Relaxed structures: Pb2SnTiO6

A uniaxial stress strained Pb2SnTiO6 along [110]. Positive strain is tensile. Indices refer to the conventional cell of the ordered crystal (P4mm). On the tetragonal axes of the simpler crystal in which Ti and Sn aren't told apart, [110] is of the type <100>. The atoms and the rest of the lattice relaxed, so that the only stress is the imposed one.

Pb2SnTiO6 (P4mm), -1.2% uniaxial strain along [110], relaxed in PBE (VASP):
{"group": "Cmm2", "cell": {"a": 7.92, "b": 8.009, "c": 4.377}, "sites": [["O", "2a", 0, 0, 0.9875], ["O", "2b", 0, 0.5, 0.0293], ["O", "4d", 0.2429, 0, 0.4878], ["O", "4e", 0, 0.2434, 0.4909], ["Pb", "4c", 0.25, 0.25, 0.1269], ["Sn", "2b", 0, 0.5, 0.5642], ["Ti", "2a", 0, 0, 0.5881]]}

Pb2SnTiO6 (P4mm), +1.2% uniaxial strain along [110], relaxed in PBE (VASP):
{"group": "Cmm2", "cell": {"a": 8.005, "b": 8.113, "c": 4.267}, "sites": [["O", "2a", 0, 0, 0.006], ["O", "2b", 0, 0.5, 0.968], ["O", "4d", 0.2428, 0, 0.5087], ["O", "4e", 0, 0.2433, 0.5059], ["Pb", "4c", 0.25, 0.25, 0.8766], ["Sn", "2b", 0, 0.5, 0.4465], ["Ti", "2a", 0, 0, 0.4168]]}

Pb2SnTiO6 (P4mm), +2.4% uniaxial strain along [110], relaxed in PBE (VASP):
{"group": "Cmm2", "cell": {"a": 7.988, "b": 8.209, "c": 4.238}, "sites": [["O", "2a", 0, 0, 0.0048], ["O", "2b", 0, 0.5, 0.9677], ["O", "4d", 0.2425, 0, 0.5093], ["O", "4e", 0, 0.2437, 0.5042], ["Pb", "4c", 0.25, 0.25, 0.8764], ["Sn", "2b", 0, 0.5, 0.449], ["Ti", "2a", 0, 0, 0.4183]]}

Pb2SnTiO6 (P4mm), +2.4% uniaxial strain along [110], other dimensions held, relaxed in PBE (VASP):
{"group": "Cmm2", "cell": {"a": 8.016, "b": 8.209, "c": 4.307}, "sites": [["O", "2a", 0, 0, 0.0113], ["O", "2b", 0, 0.5, 0.9696], ["O", "4d", 0.2426, 0, 0.5114], ["O", "4e", 0, 0.2437, 0.5069], ["Pb", "4c", 0.25, 0.25, 0.8702], ["Sn", "2b", 0, 0.5, 0.445], ["Ti", "2a", 0, 0, 0.4165]]}
